Relaxed structures: Li2MgCl4

In Li2MgCl4, every Cl atom was replaced by F or I. Each began in the structure of Li2MgCl4, and the atoms and the lattice relaxed within its symmetry.

Li2MgCl4 (Cmmm), relaxed in PBEsol (Quantum ESPRESSO):
{"group": "Cmmm", "cell": {"a": 7.22, "b": 10.257, "c": 3.6}, "sites": [["Cl", "4g", 0.2379, 0.5, 0], ["Cl", "4j", 0, 0.2584, 0.5], ["Li", "4e", 0.25, 0.25, 0], ["Mg", "2c", 0, 0.5, 0.5]]}

Li2MgCl4 (Cmmm), relaxed in LAK (VASP):
{"group": "Cmmm", "cell": {"a": 7.254, "b": 10.339, "c": 3.634}, "sites": [["Cl", "4g", 0.2368, 0.5, 0], ["Cl", "4j", 0, 0.2596, 0.5], ["Li", "4e", 0.25, 0.25, 0], ["Mg", "2c", 0, 0.5, 0.5]]}

Li2MgCl4 (Cmmm), relaxed in SCAN+rVV10 (VASP):
{"group": "Cmmm", "cell": {"a": 7.18, "b": 10.187, "c": 3.593}, "sites": [["Cl", "4g", 0.2386, 0.5, 0], ["Cl", "4j", 0, 0.2572, 0.5], ["Li", "4e", 0.25, 0.25, 0], ["Mg", "2c", 0, 0.5, 0.5]]}

Li2MgCl4 (Cmmm), relaxed in AM05 (SIESTA):
{"group": "Cmmm", "cell": {"a": 7.366, "b": 10.433, "c": 3.649}, "sites": [["Cl", "4g", 0.2355, 0.5, 0], ["Cl", "4j", 0, 0.2597, 0.5], ["Li", "4e", 0.25, 0.25, 0], ["Mg", "2c", 0, 0.5, 0.5]]}

Li2MgF4 (Cmmm), relaxed in PBEsol (Quantum ESPRESSO):
{"group": "Cmmm", "cell": {"a": 5.738, "b": 8.439, "c": 2.968}, "sites": [["F", "4g", 0.2249, 0.5, 0], ["F", "4j", 0, 0.2682, 0.5], ["Li", "4e", 0.25, 0.25, 0], ["Mg", "2c", 0, 0.5, 0.5]]}

Li2MgF4 (Cmmm), relaxed in r2SCAN (VASP):
{"group": "Cmmm", "cell": {"a": 5.658, "b": 8.333, "c": 2.948}, "sites": [["F", "4g", 0.2265, 0.5, 0], ["F", "4j", 0, 0.2671, 0.5], ["Li", "4e", 0.25, 0.25, 0], ["Mg", "2c", 0, 0.5, 0.5]]}

Li2MgF4 (Cmmm), relaxed in SCAN+rVV10 (VASP):
{"group": "Cmmm", "cell": {"a": 5.607, "b": 8.275, "c": 2.931}, "sites": [["F", "4g", 0.2283, 0.5, 0], ["F", "4j", 0, 0.2663, 0.5], ["Li", "4e", 0.25, 0.25, 0], ["Mg", "2c", 0, 0.5, 0.5]]}

Li2MgF4 (Cmmm), relaxed in AM05 (SIESTA):
{"group": "Cmmm", "cell": {"a": 5.848, "b": 8.6, "c": 3.005}, "sites": [["F", "4g", 0.2225, 0.5, 0], ["F", "4j", 0, 0.27, 0.5], ["Li", "4e", 0.25, 0.25, 0], ["Mg", "2c", 0, 0.5, 0.5]]}

Li2MgI4 (Cmmm), relaxed in LAK (VASP):
{"group": "Cmmm", "cell": {"a": 8.625, "b": 12.164, "c": 4.269}, "sites": [["I", "4g", 0.2392, 0.5, 0], ["I", "4j", 0, 0.2572, 0.5], ["Li", "4e", 0.25, 0.25, 0], ["Mg", "2c", 0, 0.5, 0.5]]}

Li2MgI4 (Cmmm), relaxed in SCAN+rVV10 (VASP):
{"group": "Cmmm", "cell": {"a": 8.418, "b": 11.886, "c": 4.186}, "sites": [["I", "4g", 0.2431, 0.5, 0], ["I", "4j", 0, 0.2549, 0.5], ["Li", "4e", 0.25, 0.25, 0], ["Mg", "2c", 0, 0.5, 0.5]]}

Li2MgI4 (Cmmm), relaxed in AM05 (SIESTA):
{"group": "Cmmm", "cell": {"a": 8.567, "b": 12.013, "c": 4.207}, "sites": [["I", "4g", 0.2405, 0.5, 0], ["I", "4j", 0, 0.2555, 0.5], ["Li", "4e", 0.25, 0.25, 0], ["Mg", "2c", 0, 0.5, 0.5]]}
